Nd2Ni7Si4 (Pmn21)

The starting structure is that of Ca2Ni7P4 (Pmn21), with Ca replaced by Nd, and P replaced by Si.

Method
VASP relaxed the atoms and the lattice in PBE, with PBE PAW potentials (Si, Ni_pv, Nd_3), a 520 eV cutoff, Gaussian smearing of 0.1 eV and 7×3×3 k-points along the computed cell's own vectors. The spins are collinear and spin–orbit coupling is left out, so no moment has an orbital part. An atom's moment is the part within a sphere round it, so the atoms' moments needn't add up to the cell's.

Computing times, on virtual CPUs of a shared server
Method | k-points | Work | Runs | Total CPU time
PBE (VASP) | 7×3×3 | 1 cell of 26 atoms, relaxed | 5 | 8.5 h
A total includes any relaxation, mostly from another method's geometry, and further runs for band edges, spin states, other properties or references, whose cells and meshes can differ.

The 4f electrons of Nd are frozen in the core, as in Nd³⁺, so no computed moment includes theirs. By Hund's rules the free ion has 3.27 μB, from spin and orbit together, and a crystal's field can lower that. The PBE formation energy is against the pure elements, each relaxed by the same method, and has no fitted corrections. In a test on known compounds, such values lay typically 0.05 eV per atom from measured enthalpies, and over 0.18 in one case of ten. It doesn't show whether the crystal is stable against other compounds.

Structure
The crystal is orthorhombic (Pmn21). Its 26-atom cell in extended XYZ format, in Å:
26
Lattice="3.8184 0 0 0 9.233 0 0 0 10.6579" pbc="T T T"
Si 0 1.711 9.616
Si 1.909 7.522 4.287
Si 0 7.705 0.969
Si 1.909 1.528 6.298
Si 0 7.56 7.571
Si 1.909 1.673 2.242
Si 0 4.438 4.75
Si 1.909 4.795 10.079
Ni 0 0.674 7.502
Ni 1.909 8.559 2.173
Ni 0 6.766 5.436
Ni 1.909 2.467 0.107
Ni 0 0.827 1.109
Ni 1.909 8.406 6.438
Ni 0 6.854 2.994
Ni 1.909 2.379 8.322
Ni 0 2.9 6.447
Ni 1.909 6.333 1.118
Ni 0 6.271 9.755
Ni 1.909 2.962 4.426
Ni 0 3.869 9.085
Ni 1.909 5.364 3.756
Nd 0 0.592 4.257
Nd 1.909 8.641 9.586
Nd 0 4.074 1.748
Nd 1.909 5.16 7.077

Spin moments in μB, without the 4f electrons of Nd, in the same order of atoms:
PBE: 0.00 0.00 0.00 0.00 0.00 0.00 0.00 0.00 0.00 0.00 0.00 0.00 0.00 0.00 0.00 0.00 0.00 0.00 0.00 0.00 0.00 0.00 0.00 0.00 0.00 0.00

Results
Net spin moment of the 26-atom cell, without the 4f electrons of Nd: PBE gives 0.00 μB
Formation energy: PBE gives −0.685 eV/atom
Volume: PBE gives 14.45 Å³ per atom

In PBE the state given has no atom with a moment of 0.1 μB or more, and no gap or one of under 0.1 eV. Its spins started with sizes of 1.5 μB on Ni. The crystal was first relaxed from a start with parallel spins, and two other patterns of signs were then tried at that geometry. Both ended with much the same moments as the first. An order that wasn't tried may lie lower. The relaxation kept the symmetry of the atoms and their starting spins. Any distortions of under 0.02 Å were then averaged out.